Relaxed structures: SnO2

In SnO2, every Sn atom was replaced by Ti or Ge. Each began in the structure of SnO2, and the atoms and the lattice relaxed within its symmetry.

SnO2 (P3221), relaxed in LAK (VASP):
{"group": "P3_221", "cell": {"a": 5.313, "c": 6.279}, "sites": [["O", "6c", 0.0519, 0.6696, 0.5865], ["Sn", "3a", 0, 0.4291, "1/3"]]}

TiO2 (P3221), relaxed in LAK (VASP):
{"group": "P3_221", "cell": {"a": 5.741, "c": 6.319}, "sites": [["O", "6c", 0.2018, 0.7785, 0.5078], ["Ti", "3a", 0, 0.495, "1/3"]]}

GeO2 (P3221), relaxed in LAK (VASP):
{"group": "P3_221", "cell": {"a": 5.009, "c": 5.687}, "sites": [["Ge", "3a", 0, 0.447, "1/3"], ["O", "6c", 0.0907, 0.6944, 0.5768]]}

TiO2 (P3221), held on the lattice of SnO2, relaxed in PBEsol (VASP):
{"group": "P3_221", "cell": {"a": 5.227, "c": 6.256}, "sites": [["O", "6c", 0.1144, 0.7067, 0.5601], ["Ti", "3a", 0, 0.4565, "1/3"]]}

TiO2 (P3221), held on the lattice of SnO2, relaxed in LAK (VASP):
{"group": "P3_221", "cell": {"a": 5.315, "c": 6.279}, "sites": [["O", "6c", 0.117, 0.7075, 0.5595], ["Ti", "3a", 0, 0.4558, "1/3"]]}

TiO2 (P3221), held on the lattice of SnO2, relaxed in LDA (CP2K):
{"group": "P3_221", "cell": {"a": 5.129, "c": 6.093}, "sites": [["O", "6c", 0.1006, 0.6966, 0.5682], ["Ti", "3a", 0, 0.4504, "1/3"]]}
